Relaxed structures: LuBO3

In LuBO3, one B atom in 6 was replaced by Si or Ge. All runs used one cell of 30 atoms, in which the atoms and the lattice relaxed.

LuBO3 (R-3c), relaxed in PBE (VASP):
{"group": "R-3c", "cell": {"a": 4.921, "c": 16.205}, "sites": [["B", "6a", 0, 0, 0.25], ["Lu", "6b", 0, 0, 0], ["O", "18e", 0, 0.2822, 0.75]]}

Si substituting for B in LuBO3 (R-3c), 1 in 6, spin-polarized, relaxed in PBE (VASP):
30
Lattice="2.487 1.4342 5.4006 -4.9766 -2.8724 5.4028 7.4617 -4.3034 -0.0001" pbc="T T T"
O 5.727 -4.053 1.331
O 3.603 -2.887 1.339
B 4.998 -2.873 1.344
O 0.693 -1.677 1.319
Lu 2.494 -1.447 2.669
O -0.726 -1.404 3.944
O 3.886 -4.327 4.042
O 6.61 -2.989 3.996
O 4.249 -1.186 4.024
O 1.56 0.07 3.973
B 2.494 -4.306 4.052
O 1.816 -3.086 4.061
Si -0.009 -0.019 4.474
Lu -0.019 -2.966 5.395
Lu -4.873 -2.839 5.392
Lu 4.886 -2.81 5.395
B 4.955 -5.733 6.748
O -1.806 -2.635 6.717
O 1.093 -1.496 6.749
O 3.565 -5.738 6.76
O 0.695 -4.529 6.763
O 5.609 -4.51 6.754
O 3.19 -2.642 6.782
B 2.479 -1.446 6.755
Lu 7.449 -4.304 8.006
Lu 2.488 -4.301 8.098
B -0.006 -2.867 9.413
O 1.384 -2.905 9.445
O -0.676 -1.65 9.397
O 4.259 -4.064 9.471

Ge substituting for B in LuBO3 (R-3c), 1 in 6, spin-polarized, relaxed in PBE (VASP):
30
Lattice="2.4939 1.4421 5.3954 -4.9983 -2.8828 5.3998 7.4895 -4.3204 -0.0052" pbc="T T T"
Lu 7.455 -4.317 0.043
O 3.599 -2.899 1.346
O 5.659 -4.122 1.411
B 4.99 -2.899 1.366
O 0.715 -1.653 1.415
Lu 2.617 -1.5 2.727
Ge 7.484 -4.314 3.441
O 3.86 -4.282 4.036
O 1.735 -3.137 4.04
B 2.468 -4.322 4.052
O 6.753 -2.806 4.109
O -0.951 -1.367 4.138
O 4.321 -1.21 4.083
O 1.653 -0.116 4.152
Lu -0.022 -2.857 5.431
Lu 4.995 -2.886 5.398
O 5.638 -4.554 6.739
O 3.186 -2.603 6.701
B 4.951 -5.764 6.768
O 3.558 -5.73 6.785
O 0.684 -4.572 6.758
O -1.826 -2.641 6.804
O 1.092 -1.427 6.793
B 2.486 -1.402 6.76
Lu 2.459 -4.15 8.105
Lu -0.145 -0.089 8.125
O 4.3 -4.106 9.441
B -0.022 -2.868 9.509
O 1.368 -2.824 9.489
O -0.754 -1.685 9.52
